Crystal record: SiCO4 (P1)

This crystal was built from SiO2 (P1) by replacing 50% of the Si by C in an ordered pattern.

We optimised the atoms and lattice with plane-wave PBEsol in Quantum ESPRESSO. We then ran the hybrid HSE06@PBE (GPAW) on the result. For comparison we relaxed it with the machine-learned potential MACE-MPA-0.

Computing times, on virtual CPUs of a shared server
Method | k-points | One run
PBEsol (Quantum ESPRESSO) | 7×5×5 | 2.7 min on 4 CPUs
r2SCAN (VASP) | 7×5×5 | not given
HSE06@PBE (GPAW) | 4×3×3 | not given
MACE-MPA-0 | n/a | under 1 s on 1 CPU
One run is the wall time to compute the 12-atom cell from scratch, at fixed geometry with those k-points, plus any analysis of its bands, orbitals and charges, which differs between methods.

The formation energy's elemental references include diamond-cubic C.

Property | Method and value
Band gap (eV) | PBEsol gives 6.38, HSE06@PBE gives 8.34
Formation energy (eV/atom) | PBEsol gives −1.885, MACE-MPA-0 gives −1.918
Volume per atom (Å³) | PBEsol gives 11.89, MACE-MPA-0 gives 12.49
Bulk modulus (GPa) | MACE-MPA-0 gives 61
Harmonic-mean electron mass (m_e) | PBEsol gives 0.622

In PBEsol the gap is indirect; the valence edge is mainly O p; the conduction edge is mainly Si s and O s. Local-orbital PBE in the program GPAW disagrees on the harmonic-mean electron mass, giving 1.520 m_e.

At 0 K, MACE-MPA-0 finds no imaginary vibration in a supercell of 24 atoms.

The crystal is triclinic (P1). Its primitive cell in POSCAR format:
SiCO4
1.0
4.4169 -0.0354 0.0637
-1.7037 -2.6335 -5.2505
-1.4623 5.9881 -0.4264
O C Si
8 2 2
Direct
0.9741 0.3126 0.3649
0.4924 0.6245 0.924
0.9323 0.9609 0.9487
0.414 0.7915 0.6535
0.3835 0.412 0.1497
0.7224 0.3341 0.9398
0.7741 0.5874 0.6598
0.9065 0.6949 0.2776
0.6311 0.5157 0.07
0.66 0.7425 0.7958
0.9922 0.2467 0.0929
0.0166 0.5993 0.5001

Si has 4 O at 1.62 to 1.67 Å; C has 4 O at 1.37 to 1.42 Å.